Relaxed structures: V2SnPt2Se10

Sheets with different numbers of layers were taken from layered V2SnPt2Se10, stacked as in the bulk. Each sheet stands free in vacuum, and its atoms and in-plane lattice relaxed.

A sheet of V2SnPt2Se10 (Cm), 1 layer, spin-polarized, relaxed in r2SCAN+D3(BJ):
15
Lattice="15.818 0.0215 0 -0.4109 3.5603 0 0 0 16.1765" pbc="T T F"
Se 2.002 0.231 6.479
Se 4.709 2.347 6.498
Se 8.435 0.973 6.642
Se 14.677 1.694 6.717
Se 11.293 3.107 6.724
V 2.636 2.108 8.048
V 0.24 0.028 8.126
Sn 6.135 0.708 8.053
Pt 12.601 1.454 8.068
Pt 9.206 2.866 8.079
Se 10.503 1.212 9.428
Se 13.456 3.357 9.443
Se 3.938 0.454 9.519
Se 7.211 2.636 9.581
Se 0.808 1.897 9.687

A sheet of V2SnPt2Se10 (Cm), 1 layer, spin-polarized, relaxed in rVV10:
15
Lattice="16.0899 0.0231 0 -0.4177 3.6193 0 0 0 16.1765" pbc="T T F"
Se 2.038 0.235 6.451
Se 4.733 2.38 6.483
Se 8.579 0.99 6.612
Se 14.957 1.726 6.687
Se 11.496 3.16 6.687
V 0.262 0.03 8.117
Sn 6.232 0.719 8.069
Pt 12.835 1.481 8.06
V 2.66 2.141 8.052
Pt 9.368 2.915 8.079
Se 3.966 0.458 9.543
Se 10.698 1.235 9.456
Se 13.72 3.417 9.46
Se 7.347 2.682 9.625
Se 0.814 1.928 9.71

A sheet of V2SnPt2Se10 (Cm), 2 layers, spin-polarized, relaxed in r2SCAN+D3(BJ):
30
Lattice="15.8648 0.0117 0 -0.4143 3.5904 0 0 0 21.8359" pbc="T T F"
Se 1.973 0.228 6.449
Se 4.681 2.359 6.378
Se 8.481 0.979 6.549
Se 14.691 1.695 6.736
Se 11.344 3.128 6.731
Sn 6.133 0.708 7.877
V 2.643 2.124 8.008
Pt 9.21 2.882 8.012
V 0.225 0.026 8.106
Pt 12.619 1.456 8.094
Se 3.972 0.458 9.413
Se 10.465 1.208 9.371
Se 7.159 2.645 9.424
Se 13.48 3.375 9.437
Se 0.808 1.912 9.623
Se 8.296 0.957 12.237
Se 10.975 3.086 12.319
Se 2.08 0.24 12.405
Se 14.618 1.687 12.404
Se 5.09 2.406 12.384
Pt 2.99 2.164 13.709
V 6.459 0.745 13.768
V 8.87 2.843 13.799
Pt 15.445 3.601 13.773
Sn 12.365 1.427 13.894
Se 4.246 0.49 15.075
Se 0.905 1.924 15.089
Se 10.139 1.17 15.304
Se 13.488 3.376 15.347
Se 6.984 2.625 15.358

A sheet of V2SnPt2Se10 (Cm), 2 layers, spin-polarized, relaxed in rVV10:
30
Lattice="16.1604 0.0117 0 -0.4221 3.6578 0 0 0 21.8359" pbc="T T F"
Se 2.002 0.231 6.437
Se 4.696 2.395 6.352
Se 8.651 0.998 6.521
Se 14.984 1.729 6.728
Se 11.569 3.188 6.726
Sn 6.233 0.719 7.858
V 2.666 2.161 8.028
Pt 9.381 2.936 8.025
V 0.235 0.027 8.11
Pt 12.868 1.485 8.121
Se 4.01 0.463 9.439
Se 10.665 1.231 9.421
Se 7.282 2.694 9.452
Se 13.761 3.441 9.488
Se 0.817 1.948 9.656
Se 8.448 0.975 12.191
Se 5.212 2.455 12.335
Se 11.14 3.139 12.291
Se 2.135 0.246 12.365
Se 14.889 1.718 12.376
V 6.6 0.762 13.738
Pt 3.07 2.207 13.694
Pt 0.003 0 13.768
V 9.023 2.895 13.78
Sn 12.588 1.453 13.919
Se 4.368 0.504 15.08
Se 0.943 1.962 15.11
Se 10.284 1.187 15.315
Se 7.114 2.674 15.357
Se 13.759 3.441 15.391
